Computed properties of Sn2W2S7Se (P3m1)

Sn2W2S7Se was built from Mo2Re2S7Se (P3m1; itself made from MoS2 by substitution) by replacing Mo by Sn, then replacing Re by W.

PBE+D3(BJ): plane-wave DFT (GPAW), gave the structure

Computing times, on virtual CPUs of a shared server
Method | k-points | One run
PBE+D3(BJ) (GPAW) | 10×10×1 | 2.5 min on 6 CPUs
SCAN (VASP) | 10×10×1 | not given
One run is the wall time to compute the 12-atom cell from scratch, at fixed geometry with those k-points, plus any analysis of its bands, orbitals and charges, which differs between methods.

The formation energy's elemental references include the S8 molecule.

Trigonal, P3m1 (No. 156), with a = 3.376 Å, c = 24.106 Å
S 1b (1/3, 2/3, 0.3063), 1a (0, 0, 0.1887), 1b (1/3, 2/3, 0.4425), 1a (0, 0, 0.0640), 1b (1/3, 2/3, 0.8101), 1a (0, 0, 0.6932), 1a (0, 0, 0.5570)
Se 1b (1/3, 2/3, 0.9406)
Sn 1a (0, 0, 0.3746), 1b (1/3, 2/3, 0.6251)
W 1b (1/3, 2/3, 0.1263), 1a (0, 0, 0.8716)

Sn has 6 S at 2.55 Å.

Method | Formation energy (eV/atom) | Volume per atom (Å³)
PBE+D3(BJ) | −0.470 | 19.83

It has no band gap in PBE+D3(BJ).